Computed properties of InGaAl2Se6 (R3)

InGaAl2Se6 was derived from GaAlO3 (R32; itself made from Al2O3 by substitution) by replacing O by Se, then replacing 50% of the Ga by In in an ordered pattern.

PBE: plane-wave DFT (VASP), gave the structure
MACE-MPA-0: machine-learned potential, relaxed for itself
SCAN: meta-GGA DFT (GPAW), at the PBE geometry

Computing times, on virtual CPUs of a shared server
Method | k-points | One run
PBE (VASP) | 5×5×5 | not given
SCAN (GPAW) | 5×5×5 | 4.5 min on 4 CPUs
HSEsol (VASP) | 3×3×3 | not given
MACE-MPA-0 | n/a | under 1 s on 1 CPU
One run is the wall time to compute the 10-atom cell from scratch, at fixed geometry with those k-points, plus any analysis of its bands, orbitals and charges, which differs between methods.

{"space_group": "R3 (No. 146, hexagonal axes)", "abc_angstrom": [6.637, 6.637, 17.891], "angles": [90, 90, 120], "sites": [["Se", "9b", 0.3508, 0.3305, 0.3311], ["Se", "9b", 0.035, 0.3882, 0.1676], ["Al", "3a", 0, 0, 0.5997], ["Al", "3a", 0, 0, 0.3968], ["In", "3a", 0, 0, 0.106], ["Ga", "3a", 0, 0, 0.9013]]}

Al has 6 Se at 2.55 to 2.67 Å; In has 6 Se at 2.70 to 2.85 Å; Ga has 6 Se at 2.58 to 2.71 Å.

At 0 K, PBE finds no imaginary vibration at the zone centre.

Property | Method and value
Band gap (eV) | PBE gives 0.00, SCAN gives 0.29
Formation energy (eV/atom) | PBE gives −0.590, MACE-MPA-0 gives −0.574
Volume per atom (Å³) | PBE gives 22.75, MACE-MPA-0 gives 22.62
Bulk modulus (GPa) | PBE gives 66, MACE-MPA-0 gives 59
Shear modulus (GPa) | MACE-MPA-0 gives 17
Debye temperature from elasticity (K) | MACE-MPA-0 gives 216

It has no band gap in PBE. Local-orbital LDA in the program CP2K disagrees on the Debye temperature from elasticity, giving 277 K.